Relaxed structures: TiTaSiGe

Biaxial strain was applied to TiTaSiGe in the (001) plane. Positive strain is tensile. Indices refer to the conventional cell of the ordered crystal (Pmmm). The atoms and the rest of the lattice relaxed, so that the only stress is the imposed one.

TiTaSiGe (Pmmm), -1.5% biaxial strain in the (001) plane, relaxed in PBEsol (GPAW):
{"group": "Pmmm", "cell": {"a": 3.518, "b": 4.537, "c": 7.659}, "sites": [["Ge", "2q", 0, 0, 0.2418], ["Si", "2t", 0.5, 0.5, 0.2444], ["Ta", "1d", 0.5, 0, 0.5], ["Ta", "1g", 0, 0.5, 0.5], ["Ti", "1b", 0.5, 0, 0], ["Ti", "1e", 0, 0.5, 0]]}

TiTaSiGe (Pmmm), -3% biaxial strain in the (001) plane, relaxed in PBEsol (GPAW):
{"group": "Pmmm", "cell": {"a": 3.464, "b": 4.468, "c": 7.788}, "sites": [["Ge", "2q", 0, 0, 0.2418], ["Si", "2t", 0.5, 0.5, 0.2445], ["Ta", "1d", 0.5, 0, 0.5], ["Ta", "1g", 0, 0.5, 0.5], ["Ti", "1b", 0.5, 0, 0], ["Ti", "1e", 0, 0.5, 0]]}

TiTaSiGe (Pmmm), -4.5% biaxial strain in the (001) plane, relaxed in PBEsol (GPAW):
{"group": "Pmmm", "cell": {"a": 3.411, "b": 4.399, "c": 7.934}, "sites": [["Ge", "2q", 0, 0, 0.242], ["Si", "2t", 0.5, 0.5, 0.2447], ["Ta", "1d", 0.5, 0, 0.5], ["Ta", "1g", 0, 0.5, 0.5], ["Ti", "1b", 0.5, 0, 0], ["Ti", "1e", 0, 0.5, 0]]}

TiTaSiGe (Pmmm), -4.5% biaxial strain in the (001) plane, other dimensions held, relaxed in PBEsol (GPAW):
{"group": "Pmmm", "cell": {"a": 3.411, "b": 4.399, "c": 7.544}, "sites": [["Ge", "2q", 0, 0, 0.2406], ["Si", "2t", 0.5, 0.5, 0.2429], ["Ta", "1d", 0.5, 0, 0.5], ["Ta", "1g", 0, 0.5, 0.5], ["Ti", "1b", 0.5, 0, 0], ["Ti", "1e", 0, 0.5, 0]]}
